Relaxed structures: WMoSi4

Films of WMoSi4 with (010) faces were cut to different thicknesses. Each has the bulk's composition, and bare surfaces. Indices refer to the conventional cell of the ordered crystal (Pmmn). On the tetragonal axes of the simpler crystal in which Mo and W aren't told apart, (010) is of the type {001}. The in-plane lattice was held at the bulk's, and all atoms relaxed.

The (010) surface of WMoSi4 (Pmmn), 3.9 Å film, relaxed in PBE (Quantum ESPRESSO):
6
Lattice="6.4496 0 0 0 3.2229 0 0 0 15.5983" pbc="T T F"
Si 2.417 1.611 6.564
Si 5.645 1.611 6.564
W 0.806 0 7.799
Mo 4.031 0 7.799
Si 2.417 1.611 9.034
Si 5.645 1.611 9.034

The (010) surface of WMoSi4 (Pmmn), 7.9 Å film, relaxed in PBE (Quantum ESPRESSO):
12
Lattice="6.4496 0 0 0 3.2229 0 0 0 19.5324" pbc="T T F"
Si 2.421 1.611 6.595
Si 5.642 1.611 6.598
W 0.808 0 7.839
Mo 4.029 0 7.829
Si 2.422 1.611 9.132
Si 5.64 1.611 9.133
Si 0.809 0 10.4
Si 4.028 0 10.401
Mo 2.421 1.611 11.703
W 5.642 1.611 11.693
Si 0.808 0 12.934
Si 4.029 0 12.937

The (010) surface of WMoSi4 (Pmmn), 11.8 Å film, relaxed in PBE (Quantum ESPRESSO):
18
Lattice="6.4496 0 0 0 3.2229 0 0 0 23.4666" pbc="T T F"
Si 2.418 1.611 6.586
Si 5.644 1.611 6.586
W 0.807 0 7.834
Mo 4.03 0 7.819
Si 2.422 1.611 9.11
Si 5.64 1.611 9.111
Si 0.81 0 10.417
Si 4.027 0 10.417
Mo 2.422 1.611 11.733
W 5.64 1.611 11.733
Si 0.81 0 13.05
Si 4.027 0 13.05
Si 2.422 1.611 14.357
Si 5.64 1.611 14.356
W 0.807 0 15.633
Mo 4.03 0 15.647
Si 2.418 1.611 16.881
Si 5.644 1.611 16.881

The (010) surface of WMoSi4 (Pmmn), 15.7 Å film, relaxed in PBE (Quantum ESPRESSO):
24
Lattice="6.4496 0 0 0 3.2229 0 0 0 27.4007" pbc="T T F"
Si 2.418 1.611 6.578
Si 5.644 1.611 6.578
W 0.807 0 7.834
Mo 4.03 0 7.82
Si 2.421 1.611 9.105
Si 5.64 1.611 9.105
Si 0.81 0 10.409
Si 4.028 0 10.409
Mo 2.421 1.611 11.73
W 5.641 1.611 11.73
Si 0.81 0 13.027
Si 4.027 0 13.026
Si 2.422 1.611 14.374
Si 5.64 1.611 14.374
W 0.809 0 15.671
Mo 4.028 0 15.671
Si 2.422 1.611 16.991
Si 5.64 1.611 16.992
Si 0.809 0 18.295
Si 4.028 0 18.296
Mo 2.419 1.611 19.581
W 5.643 1.611 19.567
Si 0.806 0 20.823
Si 4.031 0 20.823
